YPt5Te (P4/mmm)

This crystal was built from YPd5Te (P4/mmm) by replacing Pd by Pt.

The geometry is from r2SCAN (500 eV cutoff) under symmetry constraints. Values from the hybrid HSE06 and PBEsol follow a separate relaxation.

Computing times, on virtual CPUs of a shared AMD EPYC server
Method | k-points | One run
r2SCAN | 9×9×5 | 42 s on 1 CPU
PBEsol | 9×9×5 | 29 s on 1 CPU
r2SCAN+SOC | 9×9×5 | 1.9 min on 6 CPUs
HSE06 | 7×7×4 | 37 s on 4 CPUs
HISS | 7×7×4 | 50 s on 4 CPUs
One run is the wall time to compute the 7-atom cell from scratch, at fixed geometry with those k-points, plus any analysis of its bands, orbitals and charges, which differs between methods.

The resistivity is only the part that phonons cause in a perfect, ordered crystal, by the Boltzmann equation with harmonic phonons and no thermal expansion. In tests, half of 74 compounds measured 1.1 to 2 times r2SCAN's value, or 1.2 to 2.1 times PBEsol's, in part from their defects. A quarter measured more, carbides often several times as much, and a few about a third less than was computed. Spin-orbit coupling is left out, and can matter with Pt: in tests with Ta, W, Re, Ir and Pt, leaving it out put the resistivity 4 to 36% low. The mean over directions is the inverse of the mean conductivity, and is near a polycrystal's value. HSE06 tends to make a metal's bands too wide and its moments too large, so a GGA is often nearer to measurement.

Property | Method and value
Formation energy (eV/atom) | r2SCAN gives −0.655, HSE06 gives −0.771, PBEsol gives −0.592
Volume per atom (Å³) | r2SCAN gives 18.41, HSE06 gives 18.20, PBEsol gives 18.02
Resistivity from phonons at 300 K (mean over directions), in μΩ cm | r2SCAN gives 35.2, PBEsol gives 29.4
Bulk modulus (GPa) | PBEsol gives 174

It has no band gap in r2SCAN. It has none in HSE06 or HISS either.

At 0 K, r2SCAN finds no imaginary vibration in a supercell of 126 atoms.

The crystal is tetragonal, P4/mmm (No. 123), with a = 4.071 Å, c = 7.774 Å. Its sites are Y 1a (0, 0, 0); Pt 1c (1/2, 1/2, 0), 4i (0, 1/2, 0.268); Te 1d (1/2, 1/2, 1/2).